Relaxed structures: Ga3Al2As5

Films of Ga3Al2As5 with (010) faces were cut to different thicknesses. Each has the bulk's composition, and bare surfaces. Indices refer to the conventional cell of the ordered crystal (Cm). On the cubic axes of the simpler crystal in which Al and Ga aren't told apart, (010) is of the type {110}. The in-plane lattice was held at the bulk's, and all atoms relaxed.

Ga3Al2As5 (Cm), relaxed in PBEsol (GPAW):
{"group": "Cm", "cell": {"a": 13.339, "b": 4.028, "c": 9.848, "beta": 119.58}, "sites": [["Al", "2a", 0.2001, 0, 0.7998], ["Al", "2a", 0.5, 0.5, 0.9996], ["As", "2a", 0.1006, 0.5, 0.651], ["As", "2a", 0.1997, 0, 0.0494], ["As", "2a", 0.2999, 0.5, 0.45], ["As", "2a", 0.4001, 0, 0.8506], ["As", "2a", 0.4999, 0.5, 0.2494], ["Ga", "2a", 0.0997, 0.5, 0.4001], ["Ga", "2a", 0.3, 0.5, 0.2001], ["Ga", "2a", 0.4001, 0, 0.5998]]}

The (010) surface of Ga3Al2As5 (Cm), 4.0 Å film, relaxed in PBEsol (GPAW):
20
Lattice="12.0516 -0.0001 0 -2.667 9.4798 0 0 0 15.0138" pbc="T T F"
As 10.505 0.545 6.231
As -0.182 4.347 6.245
As 6.465 6.236 6.243
As 5.128 2.444 6.262
As 1.149 8.133 6.27
Ga 10.276 2.771 7.225
Al 6.264 8.456 7.245
Ga 3.538 0.874 7.262
Al 4.899 4.663 7.266
Ga -0.452 6.56 7.253
Al -2.46 9.403 7.748
Ga 6.908 1.821 7.76
Al 1.572 3.716 7.769
Ga 8.23 5.614 7.751
Ga 2.916 7.511 7.788
As 8.508 3.393 8.744
As 1.772 1.496 8.771
As 3.146 5.285 8.782
As 9.821 7.184 8.752
As 4.51 9.087 8.768

The (010) surface of Ga3Al2As5 (Cm), 6.0 Å film, relaxed in PBEsol (GPAW):
30
Lattice="12.0516 -0.0001 0 -2.667 9.4798 0 0 0 17.0277" pbc="T T F"
As 10.736 0.458 6.272
As 5.387 2.367 6.258
As 0.037 4.25 6.273
As 6.725 6.157 6.253
As 1.383 8.046 6.263
Ga 3.553 0.88 6.884
Ga 10.255 2.764 6.903
Al 4.904 4.674 6.895
Ga -0.454 6.559 6.897
Al 6.242 8.453 6.904
Al 11.785 0.086 8.514
As 1.8 1.487 8.514
Ga 6.426 2.005 8.514
As 8.494 3.398 8.514
Al 1.094 3.874 8.514
As 3.155 5.281 8.514
Ga 7.765 5.788 8.514
As 9.84 7.184 8.514
Ga 2.432 7.678 8.514
As 4.495 9.087 8.514
Ga 3.553 0.88 10.143
Ga 10.255 2.764 10.125
Al 4.904 4.674 10.133
Ga -0.454 6.559 10.13
Al 6.242 8.453 10.123
As 10.736 0.458 10.756
As 5.387 2.367 10.77
As 0.037 4.25 10.754
As 6.725 6.157 10.775
As 1.383 8.046 10.764

The (010) surface of Ga3Al2As5 (Cm), 8.1 Å film, relaxed in PBEsol (GPAW):
40
Lattice="12.0516 -0.0001 0 -2.667 9.4798 0 0 0 19.0415" pbc="T T F"
As 10.732 0.461 6.24
As 5.385 2.362 6.243
As 0.028 4.259 6.241
As 6.727 6.151 6.236
As 1.381 8.049 6.25
Ga 3.609 0.859 6.995
Ga 10.314 2.746 7
Al 4.975 4.645 7.015
Ga -0.397 6.542 7.001
Al 6.317 8.425 7.017
Al 11.887 0.059 8.378
Ga 6.544 1.95 8.39
Al 1.186 3.848 8.38
Ga 7.887 5.744 8.387
Ga 2.541 7.637 8.397
As 1.858 1.473 8.575
As 8.567 3.369 8.576
As 3.216 5.253 8.58
As 9.907 7.17 8.576
As 4.568 9.055 8.584
As 10.575 0.513 10.462
As 5.215 2.43 10.466
As -0.124 4.315 10.458
As 6.55 6.213 10.467
As 1.208 8.109 10.466
Ga 9.901 2.897 10.644
Ga 3.195 1.004 10.655
Al 4.528 4.799 10.664
Ga -0.816 6.69 10.652
Al 5.878 8.588 10.661
Ga 6.962 1.802 12.041
Al 1.624 3.685 12.024
Ga 8.301 5.599 12.047
Ga 2.955 7.486 12.041
Al -2.384 9.385 12.026
As 2.035 1.412 12.806
As 8.74 3.309 12.792
As 3.373 5.201 12.802
As -1.974 7.102 12.799
As 4.72 8.999 12.801
